Relaxed structures: WMoCuAl5

One point defect at a time was put into WMoCuAl5: Mo vacancy; W-on-Mo antisite; Al-on-W antisite. The perfect cell has 32 atoms. Its lattice was held, and the atoms relaxed.

A neutral Mo vacancy in WMoCuAl5 (P4/mmm), 32-atom cell, relaxed in r2SCAN (VASP):
{"group": "I4/mmm", "cell": {"a": 7.508, "c": 16.435}, "sites": [["Al", "8h", 0.2369, 0.2369, 0], ["Al", "16n", 0, 0.2472, 0.3711], ["Al", "16n", 0, 0.2555, 0.1324], ["Cu", "4d", 0, 0.5, 0.25], ["Cu", "4e", 0, 0, 0.2444], ["Mo", "2b", 0, 0, 0.5], ["Mo", "4c", 0, 0.5, 0], ["W", "8f", 0.25, 0.25, 0.25]]}

A neutral Mo vacancy in WMoCuAl5 (P4/mmm), 32-atom cell, relaxed in PBEsol (VASP):
{"group": "I4/mmm", "cell": {"a": 7.493, "c": 16.449}, "sites": [["Al", "8h", 0.2362, 0.2362, 0], ["Al", "16n", 0, 0.2469, 0.3712], ["Al", "16n", 0, 0.2557, 0.1325], ["Cu", "4d", 0, 0.5, 0.25], ["Cu", "4e", 0, 0, 0.2444], ["Mo", "2b", 0, 0, 0.5], ["Mo", "4c", 0, 0.5, 0], ["W", "8f", 0.25, 0.25, 0.25]]}

A neutral W-on-Mo antisite in WMoCuAl5 (P4/mmm), 32-atom cell, relaxed in r2SCAN (VASP):
{"group": "I4/mmm", "cell": {"a": 7.508, "c": 16.435}, "sites": [["Al", "8h", 0.2495, 0.2495, 0.5], ["Al", "16n", 0, 0.2497, 0.1306], ["Al", "16n", 0, 0.2502, 0.3691], ["Cu", "4d", 0, 0.5, 0.25], ["Cu", "4e", 0, 0, 0.2501], ["Mo", "2b", 0, 0, 0.5], ["Mo", "4c", 0, 0.5, 0], ["W", "2a", 0, 0, 0], ["W", "8f", 0.25, 0.25, 0.25]]}

A neutral W-on-Mo antisite in WMoCuAl5 (P4/mmm), 32-atom cell, relaxed in PBEsol (VASP):
{"group": "I4/mmm", "cell": {"a": 7.493, "c": 16.449}, "sites": [["Al", "8h", 0.2494, 0.2494, 0.5], ["Al", "16n", 0, 0.2498, 0.1307], ["Al", "16n", 0, 0.2502, 0.3691], ["Cu", "4d", 0, 0.5, 0.25], ["Cu", "4e", 0, 0, 0.2501], ["Mo", "2b", 0, 0, 0.5], ["Mo", "4c", 0, 0.5, 0], ["W", "2a", 0, 0, 0], ["W", "8f", 0.25, 0.25, 0.25]]}

A neutral Al-on-W antisite in WMoCuAl5 (P4/mmm), 32-atom cell, relaxed in r2SCAN (VASP):
{"group": "I4/mmm", "cell": {"a": 7.508, "c": 16.435}, "sites": [["Al", "2b", 0, 0, 0.5], ["Al", "4d", 0, 0.5, 0.25], ["Al", "4e", 0, 0, 0.2508], ["Al", "16n", 0, 0.2496, 0.1186], ["Al", "16n", 0, 0.254, 0.3782], ["Cu", "8h", 0.2423, 0.2423, 0.5], ["Mo", "8f", 0.25, 0.25, 0.25], ["W", "2a", 0, 0, 0], ["W", "4c", 0, 0.5, 0]]}

A neutral Al-on-W antisite in WMoCuAl5 (P4/mmm), 32-atom cell, relaxed in PBEsol (VASP):
{"group": "I4/mmm", "cell": {"a": 7.493, "c": 16.449}, "sites": [["Al", "2b", 0, 0, 0.5], ["Al", "4d", 0, 0.5, 0.25], ["Al", "4e", 0, 0, 0.2506], ["Al", "16n", 0, 0.2494, 0.1185], ["Al", "16n", 0, 0.2544, 0.3782], ["Cu", "8h", 0.2432, 0.2432, 0.5], ["Mo", "8f", 0.25, 0.25, 0.25], ["W", "2a", 0, 0, 0], ["W", "4c", 0, 0.5, 0]]}
